Relaxed structures: Bi2O2S

In Bi2O2S, one Bi atom in 16 was replaced by Zr or Pb. All runs used one cell of 40 atoms, in which the atoms and the lattice relaxed.

Bi2O2S (C2/c), relaxed in PBEsol:
{"group": "C2/c", "cell": {"a": 9.885, "b": 6.565, "c": 6.807, "beta": 122.62}, "sites": [["Bi", "8f", 0.1319, 0.2033, 0.6642], ["O", "8f", 0.1179, 0.1031, 0.9823], ["S", "4e", 0, 0.4377, 0.25]]}

Zr substituting for Bi in Bi2O2S (C2/c), 1 in 16, relaxed in PBEsol:
40
Lattice="-4.2451 6.6163 5.4969 -3.952 -6.4897 5.568 9.8483 -0.2357 0.3609" pbc="T T T"
S 3.848 -0.546 1.356
Bi 2.207 1.913 1.957
Bi 7.149 -1.566 2.108
O 1.798 -2.744 2.894
O 4.105 2.519 2.99
O -0.981 -0.398 3.065
O 6.361 0.692 3.233
Zr -1.666 1.253 3.831
Bi 3.634 -1.978 3.921
S 2.078 0.187 4.205
S -3.022 -2.771 4.356
S -3.14 3.803 4.398
Bi 0.091 4.386 4.577
Bi 0.277 -2.052 4.714
Bi 4.974 1.325 4.868
Bi 5.225 -5.285 4.991
O -0.353 2.212 5.152
O -2.876 0.718 5.408
O -2.761 -5.827 5.483
O 2.221 -2.714 5.591
O 2.044 3.936 5.63
O -0.311 -3.95 5.852
O 4.448 -0.866 6.044
O 4.337 5.815 6.086
Bi -3.448 -1.21 6.523
Bi -3.522 5.316 6.544
Bi 1.466 1.658 6.64
Bi 1.584 -4.735 6.726
S -0.161 -0.544 6.938
S -5.097 -3.692 7.234
S 4.51 2.877 7.41
Bi -1.871 1.938 7.509
Bi 3.063 -1.556 7.677
O 0.1 2.569 8.131
O -4.976 -0.62 8.392
O -2.314 -2.564 8.487
O 2.36 0.604 8.657
Bi -5.56 1.352 9.298
Bi -0.493 -1.897 9.519
S -2.151 0.501 9.764

Pb substituting for Bi in Bi2O2S (C2/c), 1 in 16, spin-polarized, relaxed in PBEsol:
40
Lattice="-3.9513 6.6763 5.655 -3.9917 -6.4921 5.403 9.775 0.044 0.5456" pbc="T T T"
S 3.758 -0.376 1.657
Bi 2.263 1.987 2.091
Bi 7.163 -1.226 2.353
O -0.668 -0.633 2.608
O 4.162 2.705 2.954
O 1.591 -2.59 3.143
O 6.502 0.694 3.416
Pb -1.233 1.447 3.778
Bi 3.506 -1.881 3.963
S -2.886 -2.817 4.079
S 1.952 0.523 4.446
S 6.794 3.887 4.698
Bi 0.226 -1.857 4.776
Bi 0.246 4.729 4.893
Bi 5.129 -5.157 4.981
Bi 5.211 1.412 5.081
O -2.801 -5.774 5.484
O -2.721 0.798 5.61
O -0.302 -3.897 5.664
O 2.085 -2.454 5.836
O -0.292 2.677 5.809
O 4.647 -0.591 5.969
O 2.078 4.149 5.969
O 4.62 6.018 6.121
Bi -3.294 -1.228 6.498
Bi -3.284 5.344 6.59
Bi 1.561 -4.471 6.705
Bi 1.604 2.137 6.845
S 4.731 -3.513 7.343
S -0.113 -0.268 7.257
S 4.762 2.996 7.497
Bi -1.699 2.036 7.602
Bi 3.17 -1.141 7.811
O -4.681 -0.509 8.137
O 0.191 2.822 8.498
O -2.363 -2.5 8.661
O 2.57 0.839 8.978
Bi -5.292 1.513 9.293
Bi -0.443 -1.785 9.555
S -2.036 0.569 9.967
